Magnetic moments of V4HgO10 (C2/m)

The starting structure is Materials Project mp-554760.

Method
VASP relaxed the atoms and the lattice in PBE+U, with PBE PAW potentials (O, V_pv, Hg), a 520 eV cutoff, Gaussian smearing of 0.05 eV, U = 3.25 eV on V d and 6×2×6 k-points along the computed cell's own vectors. r2SCAN was run once at that geometry, with no U, from the same starting spins. The spins are collinear and spin–orbit coupling is left out, so no moment has an orbital part. An atom's moment is the part within a sphere round it, so the atoms' moments needn't add up to the cell's. In a test, such moments on V to Ni lay typically 0.2 to 0.4 μB from measured ordered moments. In a test, a search of spin orders like the one below ended with antiparallel spins for three in four known antiferromagnets, and with parallel ones for seven in eight ferromagnets.

Computing times, on virtual CPUs of a shared server
Method | k-points | Work | Runs | Total CPU time
PBE+U (VASP) | 6×2×6 | 1 cell of 30 atoms, relaxed | 4 | 7.3 h
r2SCAN (VASP) | 6×2×6 | 1 cell of 30 atoms, fixed geometry | 1 | 4.3 h
A total includes any relaxation, mostly from another method's geometry, and further runs for band edges, spin states, other properties or references, whose cells and meshes can differ.

The PBE+U formation energy is against the pure elements, each relaxed by the same method but with no U on V. It includes the fitted corrections of Wang et al. (2021) that the Materials Project uses: −0.687 eV for each O and −1.700 eV for each V. In a test on known compounds, such values lay typically 0.05 eV per atom from measured enthalpies, and over 0.18 in one case of ten. It doesn't show whether the crystal is stable against other compounds.

Structure
The crystal is monoclinic (C2/m). Its 30-atom cell in fractional coordinates:
a, b, c = 3.691, 9.873, 11.655 Å; α, β, γ = 93.09°, 99.11°, 90°
O 0.8185 0.6643 0.6371
O 0.2251 0.7083 0.4503
O 0.2924 0.4618 0.5848
O 0.3382 0.1576 0.6763
O 0.6618 0.8424 0.3237
O 0.1815 0.3357 0.3629
O 0.4569 0.1617 0.9139
O 0.0995 0.9982 0.1991
O 0.3739 0.8573 0.7477
O 0.8824 0.4349 0.7649
O 0.2152 0.0954 0.4305
O 0.7848 0.9046 0.5695
O 0.9345 0.7207 0.869
O 0.0655 0.2793 0.131
O 0.6261 0.1427 0.2523
O 0.7749 0.2917 0.5497
O 0.7076 0.5382 0.4152
O 0.1176 0.5651 0.2351
O 0.5431 0.8383 0.0861
O 0.9005 0.0018 0.8009
V 0.1863 0.5345 0.3726
V 0.605 0.941 0.21
V 0.259 0.2337 0.518
V 0.395 0.059 0.79
V 0.8137 0.4655 0.6274
V 0.741 0.7663 0.482
V 0.1248 0.1952 0.2496
V 0.8752 0.8048 0.7504
Hg 0.4843 0.3726 0.9686
Hg 0.5157 0.6274 0.0314

Spin moments in μB, in the same order of atoms:
PBE+U: −0.01 0.00 −0.01 −0.03 −0.03 −0.01 −0.01 0.00 0.00 0.01 −0.10 −0.10 −0.01 −0.01 0.00 0.00 −0.01 0.01 −0.01 0.00 0.03 0.07 1.00 0.07 0.03 1.00 0.03 0.03 0.00 0.00
r2SCAN: −0.04 −0.02 −0.03 −0.03 −0.03 −0.04 −0.01 0.00 −0.01 −0.03 −0.11 −0.11 −0.02 −0.02 −0.01 −0.02 −0.03 −0.03 −0.01 0.00 0.24 0.09 0.78 0.09 0.24 0.78 0.15 0.15 0.00 0.00

Results
Net spin moment of the 30-atom cell: PBE+U gives 2.00 μB, r2SCAN gives 1.99 μB
Formation energy: PBE+U gives −2.149 eV/atom
Volume: PBE+U gives 13.96 Å³ per atom

In PBE+U the state given has parallel spins, and a gap at the computed k-points. Its spins started with sizes of 3 μB on V. The crystal was first relaxed from a start with parallel spins, and one other pattern of signs was then tried at that geometry. The first state is the one given. The other had antiparallel spins that cancel, and lay within 1 meV per atom of V of it, above or below. So small a difference leaves the true order open. The relaxation kept the symmetry of the atoms and their starting spins. Any distortions of under 0.02 Å were then averaged out.